Relaxed structures: Bi2Sb2Se3Te3

In Bi2Sb2Se3Te3 at 4.5 GPa, every Bi atom was replaced by Sc or As. Each began in the structure of Bi2Sb2Se3Te3, and the atoms and the lattice relaxed at 4.5 GPa within its symmetry.

Sc2Sb2Se3Te3 (Cm), at 4.5 GPa, relaxed in PBE+D3(BJ):
{"group": "Cm", "cell": {"a": 18.863, "b": 3.939, "c": 6.813, "beta": 96.95}, "sites": [["Sb", "2a", 0.3929, 0, 0.7993], ["Sb", "2a", 0.3942, 0.5, 0.2965], ["Sc", "2a", 0.1036, 0, 0.6909], ["Sc", "2a", 0.1054, 0.5, 0.2121], ["Se", "2a", 0.1769, 0, 0.3917], ["Se", "2a", 0.3128, 0.5, 0.6002], ["Se", "2a", 0.313, 0, 0.1086], ["Te", "2a", 0.0057, 0.5, 0.5035], ["Te", "2a", 0.0083, 0, 0.0012], ["Te", "2a", 0.1871, 0.5, 0.8961]]}

As2Sb2Se3Te3 (Cm), at 4.5 GPa, relaxed in PBE+D3(BJ):
{"group": "Cm", "cell": {"a": 18.413, "b": 3.946, "c": 6.832, "beta": 97.13}, "sites": [["As", "2a", 0.3919, 0.5, 0.3073], ["As", "2a", 0.3959, 0, 0.7918], ["Sb", "2a", 0.1022, 0, 0.7012], ["Sb", "2a", 0.1083, 0.5, 0.2034], ["Se", "2a", 0.1918, 0.5, 0.8909], ["Se", "2a", 0.1939, 0, 0.4029], ["Se", "2a", 0.3188, 0.5, 0.6064], ["Te", "2a", 0.3091, 0, 0.1015], ["Te", "2a", 0.4926, 0.5, 0.0003], ["Te", "2a", 0.4956, 0, 0.4942]]}
